Relaxed structures: LaBi2

In LaBi2, one La atom in 8 was replaced by Y or Zr. All runs used one cell of 24 atoms, in which the atoms and the lattice relaxed.

Y substituting for La in LaBi2 (Cmce), 1 in 8, relaxed in PBEsol:
24
Lattice="0 6.4177 0.0038 -6.5499 0 0 3.2749 -3.1979 18.008" pbc="T T T"
Bi 0 0.892 1.157
Bi -3.275 4.061 1.275
La -3.275 0.873 1.913
La 0 4.101 1.861
Bi -4.915 2.388 4.494
Bi -1.635 2.388 4.494
Bi -4.918 5.595 4.491
Bi -1.632 5.595 4.491
La 0 0.894 7.101
La -3.275 4.105 7.095
Bi -3.275 0.876 7.748
Bi 0 4.079 7.753
Bi -3.275 -0.851 10.303
Bi 0 2.359 10.308
La 0 -0.868 10.936
La -3.275 2.339 10.943
Bi -1.646 -2.35 13.548
Bi 1.646 -2.35 13.548
Bi -1.649 0.832 13.553
Bi 1.649 0.832 13.553
Y -3.275 -0.929 16.058
La 0 2.325 16.13
Bi 0 -0.863 16.734
Bi -3.275 2.313 16.657

Zr substituting for La in LaBi2 (Cmce), 1 in 8, relaxed in PBEsol:
24
Lattice="0 6.3856 0.0272 -6.5155 0 0 3.2578 -3.1159 18.0275" pbc="T T T"
Bi 0 1.004 0.988
Bi -3.258 4.046 1.271
La 0 4.146 1.844
La -3.258 0.891 1.943
Bi -4.9 -0.775 4.48
Bi -1.616 -0.775 4.48
Bi -4.895 2.424 4.502
Bi -1.62 2.424 4.502
La 0 0.938 7.12
La -3.258 4.123 7.108
Bi -3.258 0.905 7.79
Bi 0 4.102 7.82
Bi -3.258 -0.827 10.329
Bi 0 2.381 10.351
La 0 -0.828 11
La -3.258 2.345 11.003
Bi -1.66 -2.319 13.618
Bi 1.66 -2.319 13.618
Bi -1.671 0.817 13.656
Bi 1.671 0.817 13.656
Zr -3.258 -0.942 15.93
La 0 2.353 16.188
Bi -3.258 2.364 16.631
Bi 0 -0.832 16.77
